Relaxed structures: Ge2Si

A uniaxial stress strained Ge2Si along [11-20]. Positive strain is tensile. The atoms and the rest of the lattice relaxed, so that the only stress is the imposed one.

Ge2Si (P3m1), -2% uniaxial strain along [11-20], relaxed in r2SCAN (VASP):
{"group": "Cm", "cell": {"a": 6.846, "b": 3.855, "c": 19.547, "beta": 90.01}, "sites": [["Ge", "2a", 0.0009, 0, 0.144], ["Ge", "2a", 0.0011, 0, 0.8139], ["Ge", "2a", 0.0013, 0, 0.6882], ["Ge", "2a", 0.0015, 0, 0.3534], ["Ge", "2a", 0.3318, 0, 0.1888], ["Ge", "2a", 0.3319, 0, 0.8583], ["Ge", "2a", 0.332, 0, 0.5181], ["Ge", "2a", 0.3321, 0, 0.6441], ["Si", "2a", 0.001, 0, 0.4769], ["Si", "2a", 0.0012, 0, 0.0206], ["Si", "2a", 0.3325, 0, 0.9819], ["Si", "2a", 0.3326, 0, 0.3119]]}

Ge2Si (P3m1), -2% uniaxial strain along [11-20], relaxed in PBEsol (GPAW):
{"group": "Cm", "cell": {"a": 6.865, "b": 3.863, "c": 19.58, "beta": 90.0}, "sites": [["Ge", "2a", 0.0014, 0, 0.1438], ["Ge", "2a", 0.0016, 0, 0.814], ["Ge", "2a", 0.0016, 0, 0.3533], ["Ge", "2a", 0.0016, 0, 0.6884], ["Ge", "2a", 0.3318, 0, 0.518], ["Ge", "2a", 0.3319, 0, 0.8586], ["Ge", "2a", 0.3319, 0, 0.1887], ["Ge", "2a", 0.3319, 0, 0.644], ["Si", "2a", 0.001, 0, 0.0204], ["Si", "2a", 0.0011, 0, 0.4768], ["Si", "2a", 0.332, 0, 0.9821], ["Si", "2a", 0.3323, 0, 0.3118]]}

Ge2Si (P3m1), -1% uniaxial strain along [11-20], relaxed in r2SCAN (VASP):
{"group": "Cm", "cell": {"a": 6.83, "b": 3.895, "c": 19.527, "beta": 90.0}, "sites": [["Ge", "2a", 0.0004, 0, 0.814], ["Ge", "2a", 0.0005, 0, 0.1441], ["Ge", "2a", 0.0006, 0, 0.6881], ["Ge", "2a", 0.0009, 0, 0.3533], ["Ge", "2a", 0.3325, 0, 0.8582], ["Ge", "2a", 0.3325, 0, 0.1887], ["Ge", "2a", 0.3327, 0, 0.518], ["Ge", "2a", 0.3327, 0, 0.6442], ["Si", "2a", 0.0005, 0, 0.477], ["Si", "2a", 0.0007, 0, 0.0205], ["Si", "2a", 0.333, 0, 0.9819], ["Si", "2a", 0.333, 0, 0.312]]}

Ge2Si (P3m1), -1% uniaxial strain along [11-20], relaxed in PBEsol (GPAW):
{"group": "Cm", "cell": {"a": 6.847, "b": 3.903, "c": 19.555, "beta": 90.0}, "sites": [["Ge", "2a", 0.0007, 0, 0.144], ["Ge", "2a", 0.0008, 0, 0.8141], ["Ge", "2a", 0.0008, 0, 0.6882], ["Ge", "2a", 0.0008, 0, 0.3532], ["Ge", "2a", 0.3326, 0, 0.8584], ["Ge", "2a", 0.3326, 0, 0.5179], ["Ge", "2a", 0.3326, 0, 0.1886], ["Ge", "2a", 0.3326, 0, 0.6442], ["Si", "2a", 0.0005, 0, 0.0203], ["Si", "2a", 0.0006, 0, 0.477], ["Si", "2a", 0.3327, 0, 0.9822], ["Si", "2a", 0.3328, 0, 0.3119]]}

Ge2Si (P3m1), +1% uniaxial strain along [11-20], relaxed in r2SCAN (VASP):
{"group": "Cm", "cell": {"a": 6.798, "b": 3.973, "c": 19.491, "beta": 90.0}, "sites": [["Ge", "2a", 0.0005, 0, 0.6879], ["Ge", "2a", 0.0006, 0, 0.1443], ["Ge", "2a", 0.0007, 0, 0.8142], ["Ge", "2a", 0.0008, 0, 0.353], ["Ge", "2a", 0.1659, 0.5, 0.5178], ["Ge", "2a", 0.1659, 0.5, 0.6444], ["Ge", "2a", 0.166, 0.5, 0.1885], ["Ge", "2a", 0.1661, 0.5, 0.858], ["Si", "2a", 0.0003, 0, 0.4772], ["Si", "2a", 0.0007, 0, 0.0203], ["Si", "2a", 0.1663, 0.5, 0.3121], ["Si", "2a", 0.1663, 0.5, 0.9821]]}

Ge2Si (P3m1), +1% uniaxial strain along [11-20], relaxed in PBEsol (GPAW):
{"group": "Cm", "cell": {"a": 6.811, "b": 3.982, "c": 19.503, "beta": 90.01}, "sites": [["Ge", "2a", 0.0006, 0, 0.3529], ["Ge", "2a", 0.0007, 0, 0.1442], ["Ge", "2a", 0.0009, 0, 0.688], ["Ge", "2a", 0.001, 0, 0.8144], ["Ge", "2a", 0.1658, 0.5, 0.5177], ["Ge", "2a", 0.1659, 0.5, 0.1883], ["Ge", "2a", 0.166, 0.5, 0.6445], ["Ge", "2a", 0.1662, 0.5, 0.8582], ["Si", "2a", 0.0004, 0, 0.4772], ["Si", "2a", 0.0005, 0, 0.0201], ["Si", "2a", 0.166, 0.5, 0.3121], ["Si", "2a", 0.1661, 0.5, 0.9824]]}

Ge2Si (P3m1), +2% uniaxial strain along [11-20], relaxed in r2SCAN (VASP):
{"group": "Cm", "cell": {"a": 6.782, "b": 4.013, "c": 19.473, "beta": 90.01}, "sites": [["Ge", "2a", 0.0011, 0, 0.1444], ["Ge", "2a", 0.0013, 0, 0.6878], ["Ge", "2a", 0.0013, 0, 0.353], ["Ge", "2a", 0.0014, 0, 0.8143], ["Ge", "2a", 0.1651, 0.5, 0.5177], ["Ge", "2a", 0.1653, 0.5, 0.1884], ["Ge", "2a", 0.1655, 0.5, 0.6445], ["Ge", "2a", 0.1656, 0.5, 0.8579], ["Si", "2a", 0.0007, 0, 0.4773], ["Si", "2a", 0.0011, 0, 0.0203], ["Si", "2a", 0.1658, 0.5, 0.3122], ["Si", "2a", 0.1658, 0.5, 0.9822]]}

Ge2Si (P3m1), +2% uniaxial strain along [11-20], relaxed in PBEsol (GPAW):
{"group": "Cm", "cell": {"a": 6.793, "b": 4.021, "c": 19.48, "beta": 90.02}, "sites": [["Ge", "2a", 0.0013, 0, 0.1444], ["Ge", "2a", 0.0013, 0, 0.3528], ["Ge", "2a", 0.0017, 0, 0.6879], ["Ge", "2a", 0.0018, 0, 0.8145], ["Ge", "2a", 0.165, 0.5, 0.5176], ["Ge", "2a", 0.1652, 0.5, 0.1881], ["Ge", "2a", 0.1654, 0.5, 0.6446], ["Ge", "2a", 0.1656, 0.5, 0.8581], ["Si", "2a", 0.0008, 0, 0.4772], ["Si", "2a", 0.001, 0, 0.02], ["Si", "2a", 0.1654, 0.5, 0.9826], ["Si", "2a", 0.1655, 0.5, 0.3122]]}

Ge2Si (P3m1), +2% uniaxial strain along [11-20], other dimensions held, relaxed in r2SCAN (VASP):
{"group": "Cm", "cell": {"a": 6.814, "b": 4.013, "c": 19.509, "beta": 90.0}, "sites": [["Ge", "2a", 0.001, 0, 0.8555], ["Ge", "2a", 0.0011, 0, 0.1857], ["Ge", "2a", 0.0011, 0, 0.3122], ["Ge", "2a", 0.0011, 0, 0.6471], ["Ge", "2a", 0.1652, 0.5, 0.4823], ["Ge", "2a", 0.1657, 0.5, 0.8116], ["Ge", "2a", 0.1658, 0.5, 0.1421], ["Ge", "2a", 0.1658, 0.5, 0.3554], ["Si", "2a", 0.0003, 0, 0.5227], ["Si", "2a", 0.0009, 0, 0.9797], ["Si", "2a", 0.166, 0.5, 0.0178], ["Si", "2a", 0.166, 0.5, 0.6878]]}

Ge2Si (P3m1), +2% uniaxial strain along [11-20], other dimensions held, relaxed in PBEsol (GPAW):
{"group": "Cm", "cell": {"a": 6.828, "b": 4.021, "c": 19.531, "beta": 90.0}, "sites": [["Ge", "2a", 0.001, 0, 0.6472], ["Ge", "2a", 0.001, 0, 0.8556], ["Ge", "2a", 0.0013, 0, 0.3121], ["Ge", "2a", 0.0015, 0, 0.1855], ["Ge", "2a", 0.1653, 0.5, 0.4824], ["Ge", "2a", 0.1655, 0.5, 0.8119], ["Ge", "2a", 0.1657, 0.5, 0.3554], ["Ge", "2a", 0.1659, 0.5, 0.1419], ["Si", "2a", 0.0006, 0, 0.5228], ["Si", "2a", 0.0008, 0, 0.98], ["Si", "2a", 0.1657, 0.5, 0.6878], ["Si", "2a", 0.1657, 0.5, 0.0175]]}
